Relaxed structures: VO

A uniaxial stress strained VO along [0001]. Positive strain is tensile. The atoms and the rest of the lattice relaxed, so that the only stress is the imposed one.

VO (R-3m), -1% uniaxial strain along [0001], spin-polarized, relaxed in PBE (Quantum ESPRESSO):
{"group": "R-3m", "cell": {"a": 3.19, "c": 6.529}, "sites": [["O", "3b", 0, 0, 0.5], ["V", "3a", 0, 0, 0]]}

VO (R-3m), -0.5% uniaxial strain along [0001], spin-polarized, relaxed in PBE (Quantum ESPRESSO):
{"group": "R-3m", "cell": {"a": 3.187, "c": 6.562}, "sites": [["O", "3b", 0, 0, 0.5], ["V", "3a", 0, 0, 0]]}

VO (R-3m), +0.5% uniaxial strain along [0001], spin-polarized, relaxed in PBE (Quantum ESPRESSO):
{"group": "R-3m", "cell": {"a": 3.181, "c": 6.628}, "sites": [["O", "3b", 0, 0, 0.5], ["V", "3a", 0, 0, 0]]}

VO (R-3m), +1% uniaxial strain along [0001], spin-polarized, relaxed in PBE (Quantum ESPRESSO):
{"group": "R-3m", "cell": {"a": 3.178, "c": 6.661}, "sites": [["O", "3b", 0, 0, 0.5], ["V", "3a", 0, 0, 0]]}

VO (R-3m), +1% uniaxial strain along [0001], other dimensions held, spin-polarized, relaxed in PBE (Quantum ESPRESSO):
{"group": "R-3m", "cell": {"a": 3.184, "c": 6.661}, "sites": [["O", "3b", 0, 0, 0.5], ["V", "3a", 0, 0, 0]]}
